Orthorhombic Ni3Ir from first principles

Ni3Ir was built from Fe3Ir (Immm) by replacing Fe by Ni.

How was it computed?
We optimised the atoms and lattice with plane-wave r2SCAN in VASP, keeping the symmetry. For comparison we relaxed it with PBEsol (VASP) and the machine-learned potential MACE-MPA-0.

Computing times, on virtual CPUs of a shared Intel Xeon server
Method | k-points | One run
r2SCAN (VASP) | 14×14×14 | not given
r2SCAN (GPAW) | 14×14×14 | 12 min on 8 CPUs
PBEsol (VASP) | 14×14×14 | not given
TM (VASP) | 14×14×14 | not given
MACE-MPA-0 | n/a | under 1 s on 1 CPU
One run is the wall time to compute the 4-atom cell from scratch, at fixed geometry with those k-points, plus any analysis of its bands, orbitals and charges, which differs between methods.

A machine-learned potential finds that this structure, once disturbed, distorts and gains at least 87 meV per atom. The properties listed below are for a state with no moment on Ni. The Fermi velocity is from interpolated bands, which at times puts it 10 to 20% too low. The density of states is a broadened average over interpolated bands, and can be 20% or more from the value at the Fermi level itself.

Where are the atoms?
The crystal is orthorhombic (Immm). Its primitive cell in POSCAR format:
Ni3Ir
1.0
-2.6619 0 0
0 4.196 0
1.331 -2.098 -4.1433
Ni Ir
3 1
Direct
0 0 0
0.2561 0.7561 0.5123
0.7439 0.2439 0.4877
0.5 0.5 0

What does the calculation predict?
Property | r2SCAN | PBEsol | MACE-MPA-0
Formation energy (eV/atom) | 0.144 | 0.118 | 0.119
Volume per atom (Å³) | 11.57 | 11.44 | 12.05
Density of states at E_F (states/eV per atom) | 1.57 | 1.78 | n/a
Mean Fermi velocity (10⁵ m/s) | 2.2 | 2.0 | n/a

It has no band gap in r2SCAN, and the states at the Fermi level are mainly Ni d and Ir d.

What is known of its stability?
At 0 K, MACE-MPA-0 finds it unstable against strain. In r2SCAN it is unstable against its elements.